Orthorhombic ZrSO5 from first principles

ZrSO5 was built from TiSO5 (Pnma) by replacing Ti by Zr.

PBE: plane-wave DFT (Quantum ESPRESSO), gave the structure
SevenNet-l3i5: machine-learned potential, relaxed for itself

Computing times, on virtual CPUs of a shared server
Method | k-points | One run
PBE (Quantum ESPRESSO) | 3×6×5 | 3.6 min on 16 CPUs
SevenNet-l3i5 | n/a | 2 s on 1 CPU
One run is the wall time to compute the 28-atom cell from scratch, at fixed geometry with those k-points, plus any analysis of its bands, orbitals and charges, which differs between methods.

The formation energy's elemental references include the S8 molecule.

Band gap (eV): PBE gives 3.77
Formation energy (eV/atom): PBE gives −2.233
Volume per atom (Å³): PBE gives 16.50, SevenNet-l3i5 gives 16.63

In PBE the gap is direct; the valence edge is mainly O p; the conduction edge is mainly Zr d.

At 0 K, SevenNet-l3i5 finds it unstable, with imaginary vibration at the zone centre (down to 45i cm⁻¹).

{"space_group": "Pnma (No. 62)", "abc_angstrom": [11.756, 5.603, 7.012], "angles": [90, 90, 90], "sites": [["O", "4c", 0.0822, 0.75, 0.3504], ["O", "4a", 0, 0, 0], ["O", "4c", 0.2244, 0.25, 0.9644], ["O", "8d", 0.3679, 0.0312, 0.1374], ["S", "4c", 0.3459, 0.25, 0.0261], ["Zr", "4c", 0.0602, 0.25, 0.8386]]}

Zr has 6 O at 1.93 to 2.28 Å; S has 4 O at 1.48 to 1.49 Å.